Relaxed structures: Po

Films of Po with (10-10) faces were cut to different thicknesses. Each has the bulk's composition, and bare surfaces. The in-plane lattice was held at the bulk's, and all atoms relaxed.

Po (R-3m), relaxed in PBEsol (VASP):
{"group": "R-3m", "cell": {"a": 4.764, "c": 5.449}, "sites": [["Po", "3a", 0, 0, 0]]}

The (10-10) surface of Po (R-3m), 5.5 Å film, relaxed in PBEsol (VASP):
4
Lattice="4.7581 0 0 0 5.4553 0 0 0 17.1188" pbc="T T F"
Po 2.379 1.52 6.699
Po 0 3.626 7.987
Po 2.379 0.01 9.131
Po 0 2.117 10.42

The (10-10) surface of Po (R-3m), 5.5 Å film, relaxed in r2SCAN (VASP):
4
Lattice="4.7167 0 0 0 5.7732 0 0 0 17.1188" pbc="T T F"
Po 2.358 1.586 6.653
Po 0 3.795 8.068
Po 2.358 0.054 9.051
Po 0 2.263 10.466

The (10-10) surface of Po (R-3m), 6.9 Å film, relaxed in PBEsol (VASP):
5
Lattice="4.7581 0 0 0 5.4553 0 0 0 18.4917" pbc="T T F"
Po 2.379 2.03 6.745
Po 0 3.709 7.708
Po 2.379 0 9.246
Po 0 1.746 10.784
Po 2.379 3.425 11.747

The (10-10) surface of Po (R-3m), 6.9 Å film, relaxed in r2SCAN (VASP):
5
Lattice="4.7167 0 0 0 5.7732 0 0 0 18.4917" pbc="T T F"
Po 2.358 2.164 6.773
Po 0 3.924 7.67
Po 2.358 0 9.246
Po 0 1.85 10.822
Po 2.358 3.609 11.719

The (10-10) surface of Po (R-3m), 8.2 Å film, relaxed in PBEsol (VASP):
6
Lattice="4.7581 0 0 0 5.4553 0 0 0 19.8647" pbc="T T F"
Po 2.379 1.783 6.744
Po 0 3.596 7.894
Po 2.379 5.374 9.1
Po 0 1.9 10.764
Po 2.379 3.677 11.971
Po 0 0.036 13.121

The (10-10) surface of Po (R-3m), 8.2 Å film, relaxed in r2SCAN (VASP):
6
Lattice="4.7167 0 0 0 5.7732 0 0 0 19.8647" pbc="T T F"
Po 2.358 1.876 6.715
Po 0 3.799 7.844
Po 2.358 5.674 8.96
Po 0 2.023 10.905
Po 2.358 3.899 12.02
Po 0 0.048 13.149

The (10-10) surface of Po (R-3m), 9.6 Å film, relaxed in PBEsol (VASP):
7
Lattice="4.7581 0 0 0 5.4553 0 0 0 21.2376" pbc="T T F"
Po 2.379 1.863 6.669
Po 0 3.515 7.861
Po 2.379 5.392 9.233
Po 0 1.818 10.619
Po 2.379 3.7 12.005
Po 0 0.121 13.376
Po 2.379 1.774 14.568
